Relaxed structures: HfN

In HfN, a fraction x of the Hf atoms was replaced by Zr. Every composition used one cell of 8 atoms with 4 of these sites, and the atoms and the lattice relaxed.

HfZr3N4 (Pm-3m), relaxed in PBE (Quantum ESPRESSO):
{"group": "Pm-3m", "cell": {"a": 4.587}, "sites": [["Hf", "1b", 0.5, 0.5, 0.5], ["N", "1a", 0, 0, 0], ["N", "3c", 0, 0.5, 0.5], ["Zr", "3d", 0, 0, 0.5]]}
